Relaxed structures: MgZr12Al3

In MgZr12Al3, one Al atom in 6 (site 1 of 2) was replaced by Ge or Sn. All runs used one cell of 32 atoms, in which the atoms and the lattice relaxed.

MgZr12Al3 (P4/mmm), relaxed in r2SCAN+rVV10:
{"group": "P4/mmm", "cell": {"a": 4.39, "c": 17.532}, "sites": [["Al", "1b", 0, 0, 0.5], ["Al", "2g", 0, 0, 0.2516], ["Mg", "1a", 0, 0, 0], ["Zr", "1c", 0.5, 0.5, 0], ["Zr", "1d", 0.5, 0.5, 0.5], ["Zr", "2h", 0.5, 0.5, 0.2532], ["Zr", "4i", 0, 0.5, 0.13], ["Zr", "4i", 0, 0.5, 0.3763]]}

Ge substituting for Al (site 1 of 2) in MgZr12Al3 (P4/mmm), 1 in 6, relaxed in r2SCAN:
{"group": "I4/mmm", "cell": {"a": 6.224, "c": 35.06}, "sites": [["Al", "2b", 0, 0, 0.5], ["Al", "4e", 0, 0, 0.1244], ["Al", "4e", 0, 0, 0.3765], ["Ge", "2a", 0, 0, 0], ["Mg", "4e", 0, 0, 0.2499], ["Zr", "4c", 0, 0.5, 0], ["Zr", "4d", 0, 0.5, 0.25], ["Zr", "8g", 0, 0.5, 0.1229], ["Zr", "16m", 0.2489, 0.2489, 0.0613], ["Zr", "16m", 0.2494, 0.2494, 0.3152]]}

Ge substituting for Al (site 1 of 2) in MgZr12Al3 (P4/mmm), 1 in 6, relaxed in PBEsol:
{"group": "I4/mmm", "cell": {"a": 6.154, "c": 34.645}, "sites": [["Al", "2b", 0, 0, 0.5], ["Al", "4e", 0, 0, 0.1245], ["Al", "4e", 0, 0, 0.3764], ["Ge", "2a", 0, 0, 0], ["Mg", "4e", 0, 0, 0.2499], ["Zr", "4c", 0, 0.5, 0], ["Zr", "4d", 0, 0.5, 0.25], ["Zr", "8g", 0, 0.5, 0.123], ["Zr", "16m", 0.2485, 0.2485, 0.0612], ["Zr", "16m", 0.2493, 0.2493, 0.3151]]}

Ge substituting for Al (site 1 of 2) in MgZr12Al3 (P4/mmm), 1 in 6, relaxed in r2SCAN+rVV10:
{"group": "I4/mmm", "cell": {"a": 6.207, "c": 34.94}, "sites": [["Al", "2b", 0, 0, 0.5], ["Al", "4e", 0, 0, 0.1244], ["Al", "4e", 0, 0, 0.3765], ["Ge", "2a", 0, 0, 0], ["Mg", "4e", 0, 0, 0.2499], ["Zr", "4c", 0, 0.5, 0], ["Zr", "4d", 0, 0.5, 0.25], ["Zr", "8g", 0, 0.5, 0.1229], ["Zr", "16m", 0.2489, 0.2489, 0.0613], ["Zr", "16m", 0.2494, 0.2494, 0.3152]]}

Sn substituting for Al (site 1 of 2) in MgZr12Al3 (P4/mmm), 1 in 6, relaxed in r2SCAN:
{"group": "I4/mmm", "cell": {"a": 6.25, "c": 35.202}, "sites": [["Al", "2b", 0, 0, 0.5], ["Al", "4e", 0, 0, 0.1247], ["Al", "4e", 0, 0, 0.375], ["Mg", "4e", 0, 0, 0.2502], ["Sn", "2a", 0, 0, 0], ["Zr", "4c", 0, 0.5, 0], ["Zr", "4d", 0, 0.5, 0.25], ["Zr", "8g", 0, 0.5, 0.1239], ["Zr", "16m", 0.2469, 0.2469, 0.4372], ["Zr", "16m", 0.2487, 0.2487, 0.1853]]}

Sn substituting for Al (site 1 of 2) in MgZr12Al3 (P4/mmm), 1 in 6, relaxed in PBEsol:
{"group": "I4/mmm", "cell": {"a": 6.176, "c": 34.79}, "sites": [["Al", "2b", 0, 0, 0.5], ["Al", "4e", 0, 0, 0.1248], ["Al", "4e", 0, 0, 0.3749], ["Mg", "4e", 0, 0, 0.2501], ["Sn", "2a", 0, 0, 0], ["Zr", "4c", 0, 0.5, 0], ["Zr", "4d", 0, 0.5, 0.25], ["Zr", "8g", 0, 0.5, 0.124], ["Zr", "16m", 0.2472, 0.2472, 0.4372], ["Zr", "16m", 0.2492, 0.2492, 0.1854]]}

Sn substituting for Al (site 1 of 2) in MgZr12Al3 (P4/mmm), 1 in 6, relaxed in r2SCAN+rVV10:
{"group": "I4/mmm", "cell": {"a": 6.23, "c": 35.09}, "sites": [["Al", "2b", 0, 0, 0.5], ["Al", "4e", 0, 0, 0.1248], ["Al", "4e", 0, 0, 0.375], ["Mg", "4e", 0, 0, 0.2502], ["Sn", "2a", 0, 0, 0], ["Zr", "4c", 0, 0.5, 0], ["Zr", "4d", 0, 0.5, 0.25], ["Zr", "8g", 0, 0.5, 0.1239], ["Zr", "16m", 0.2472, 0.2472, 0.4372], ["Zr", "16m", 0.2487, 0.2487, 0.1853]]}
